Relaxed structures: SrMoO4

Superlattices of SrMoO4 and CaMoO4 were built with (110) interfaces. Each has n planes of Sr and then n of Ca, and n was varied. Each stands free: its atoms and lattice relaxed, so the two kinds of layer share one in-plane lattice. The two pure crystals are given unstrained, in the same structure.

SrCaMo2O8 (I-4), 1 + 1 superlattice, relaxed in r2SCAN (VASP):
{"group": "I-4", "cell": {"a": 5.332, "c": 11.689}, "sites": [["Ca", "2c", 0, 0.5, 0.25], ["Mo", "2b", 0, 0, 0.5], ["Mo", "2d", 0, 0.5, 0.75], ["O", "8g", 0.1375, 0.2406, 0.4151], ["O", "8g", 0.1514, 0.7372, 0.8316], ["Sr", "2a", 0, 0, 0]]}

SrCaMo2O8 (I-4), 1 + 1 superlattice, relaxed in PBEsol (GPAW):
{"group": "I-4", "cell": {"a": 5.294, "c": 11.612}, "sites": [["Ca", "2c", 0, 0.5, 0.25], ["Mo", "2b", 0, 0, 0.5], ["Mo", "2d", 0, 0.5, 0.75], ["O", "8g", 0.1371, 0.241, 0.4149], ["O", "8g", 0.1512, 0.7374, 0.8318], ["Sr", "2a", 0, 0, 0]]}

SrCaMo2O8 (P-1), 2 + 2 superlattice, relaxed in PBEsol (GPAW):
{"group": "P-1", "cell": {"a": 6.893, "b": 6.916, "c": 7.492, "alpha": 89.74, "beta": 89.82, "gamma": 65.58}, "sites": [["Ca", "2i", 0.499, 0.2499, 0.1226], ["Mo", "2i", 0.0027, 0.75, 0.1213], ["Mo", "2i", 0.4984, 0.2496, 0.6303], ["O", "2i", 0.0441, 0.8753, 0.3131], ["O", "2i", 0.1159, 0.4737, 0.1657], ["O", "2i", 0.1391, 0.7892, 0.9341], ["O", "2i", 0.2227, 0.3533, 0.5855], ["O", "2i", 0.2731, 0.1386, 0.9288], ["O", "2i", 0.3771, 0.7162, 0.5669], ["O", "2i", 0.3977, 0.0246, 0.3197], ["O", "2i", 0.4712, 0.614, 0.1793], ["Sr", "2i", 0.0008, 0.7501, 0.6272]]}
